Computed properties of SrLi2Pt (Cmcm)

SrLi2Pt was derived from SrMg2Pt (Cmcm) by replacing Mg by Li.

Our DFT code relaxed the cell in r2SCAN, with our DFT code's soft PAW datasets, plane waves to 500 eV, Gaussian smearing of 0.1 eV. A copy was also relaxed with PBEsol (our DFT code) and the machine-learned potential PET-OMat-S.

Computing times, on virtual CPUs of a shared Intel Xeon server
Method | k-points | One run
r2SCAN (our DFT code) | 9×9×5 | 1.8 min on 1 CPU
PBEsol (our DFT code) | 9×9×5 | 66 s on 1 CPU
v2-sregTM (VASP) | 9×9×5 | not given
r2SCAN+SOC (our DFT code) | 9×9×5 | 2.8 min on 2 CPUs
HSE06 (our DFT code) | 7×7×4 | 98 s on 4 CPUs
PET-OMat-S | n/a | under 1 s on 1 CPU
One run is the wall time to compute the 8-atom cell from scratch, at fixed geometry with those k-points, plus any analysis of its bands, orbitals and charges, which differs between methods.

The density of states is a broadened average over interpolated bands, and can be 20% or more from the value at the Fermi level itself.

data_SrLi2Pt
_symmetry_space_group_name_H-M 'Cmcm'
_symmetry_Int_Tables_number 63
_cell_length_a 4.227
_cell_length_b 10.779
_cell_length_c 7.958
_cell_angle_alpha 90
_cell_angle_beta 90
_cell_angle_gamma 90
loop_
_atom_site_label
_atom_site_fract_x
_atom_site_fract_y
_atom_site_fract_z
Li1 0 0.6793 0.0636
Sr1 0 0.0561 0.75
Pt1 0 0.2309 0.25

At 0 K, PBEsol finds no imaginary vibration at the zone centre.

Formation energy (eV/atom): r2SCAN gives −0.495, PBEsol gives −0.420, PET-OMat-S gives −0.479
Volume per atom (Å³): r2SCAN gives 22.66, PBEsol gives 21.98, PET-OMat-S gives 22.95
Bulk modulus (GPa): PBEsol gives 34, PET-OMat-S gives 31
Density of states at E_F (states/eV per atom): r2SCAN gives 0.28, PBEsol gives 0.30
Shear modulus (GPa): PBEsol gives 16, PET-OMat-S gives 20
Debye temperature from elasticity (K): PBEsol gives 203, PET-OMat-S gives 225
Highest phonon at Γ (cm⁻¹): PBEsol gives 381, PET-OMat-S gives 386

It has no band gap in r2SCAN, and the states at the Fermi level are mainly Li s and Sr s. It has none in HSE06 either.